Crystal record: Na13LiMn2O9 (P3)

The starting structure is that of Na14Mn2O9 (P3), with the Na on one of its sites replaced by Li.

Method
VASP relaxed the atoms and the lattice in PBE+U, with PBE PAW potentials (Li_sv, O, Na_pv, Mn_pv), a 520 eV cutoff, Gaussian smearing of 0.05 eV, U = 3.9 eV on Mn d and 4×4×3 k-points along the computed cell's own vectors. r2SCAN was run once at that geometry, with no U, from the same starting spins. The spins are collinear and spin–orbit coupling is left out, so no moment has an orbital part. An atom's moment is the part within a sphere round it, so the atoms' moments needn't add up to the cell's. In a test, such moments on V to Ni lay typically 0.2 to 0.4 μB from measured ordered moments. In a test, a search of spin orders like the one below ended with antiparallel spins for three in four known antiferromagnets, and with parallel ones for seven in eight ferromagnets.

Computing times, on virtual CPUs of a shared server
Method | k-points | Work | Runs | Total CPU time
PBE+U (VASP) | 4×4×3 | 1 cell of 25 atoms, relaxed | 3 | 33 min
r2SCAN (VASP) | 4×4×3 | 1 cell of 25 atoms, fixed geometry | 1 | 31 min
A total includes any relaxation, mostly from another method's geometry, and further runs for band edges, spin states, other properties or references, whose cells and meshes can differ.

The PBE+U formation energy is against the pure elements, each relaxed by the same method but with no U on Mn. It includes the fitted corrections of Wang et al. (2021) that the Materials Project uses: −0.687 eV for each O and −1.668 eV for each Mn. In a test on known compounds, such values lay typically 0.05 eV per atom from measured enthalpies, and over 0.18 in one case of ten. It doesn't show whether the crystal is stable against other compounds.

Structure
The crystal is trigonal (P3). Its 25-atom cell in POSCAR format:
Na13LiMn2O9
1.0
6.6951 0 0
-3.3475 5.7981 0
0 0 9.3396
Li O Na Mn
1 9 13 2
Direct
0 0 0.242
0.3333 0.6667 0.037
0.6667 0.3333 0.9636
0 0 0.0172
0.9486 0.6439 0.6635
0.3561 0.3047 0.6635
0.6953 0.0514 0.6635
0.0562 0.3458 0.3329
0.6542 0.7104 0.3329
0.2896 0.9438 0.3329
0 0 0.7528
0.0664 0.375 0.5895
0.625 0.6914 0.5895
0.3086 0.9336 0.5895
0.934 0.6298 0.4047
0.3702 0.3042 0.4047
0.6958 0.066 0.4047
0.6856 0.6421 0.094
0.3579 0.0435 0.094
0.9565 0.3144 0.094
0.3227 0.3639 0.9115
0.6361 0.9588 0.9115
0.0412 0.6773 0.9115
0.3333 0.6667 0.2602
0.6667 0.3333 0.7384

Spin moments in μB, in the same order of atoms:
PBE+U: 0.00 0.04 0.04 0.00 0.04 0.04 0.04 0.03 0.03 0.03 0.00 0.00 0.00 0.00 0.00 0.00 0.00 0.00 0.00 0.00 0.00 0.00 0.00 4.51 4.51
r2SCAN: 0.00 0.06 0.06 0.00 0.06 0.06 0.06 0.06 0.06 0.06 0.00 0.00 0.00 0.00 0.00 0.00 0.00 0.00 0.00 0.00 0.00 0.00 0.00 4.38 4.38

Results
Net spin moment of the 25-atom cell: PBE+U gives 10.00 μB, r2SCAN gives 9.99 μB
Formation energy: PBE+U gives −1.586 eV/atom
Volume: PBE+U gives 14.50 Å³ per atom

In PBE+U the state given has parallel spins, and a gap at the computed k-points. Its spins started with sizes of 5 μB on Mn. The crystal was first relaxed from a start with parallel spins, and one other pattern of signs was then tried at that geometry. The first state is the one given. The other had antiparallel spins that cancel, and lay within 1 meV per atom of Mn of it, above or below. So small a difference leaves the true order open. The relaxation kept the symmetry of the atoms and their starting spins. Any distortions of under 0.02 Å were then averaged out.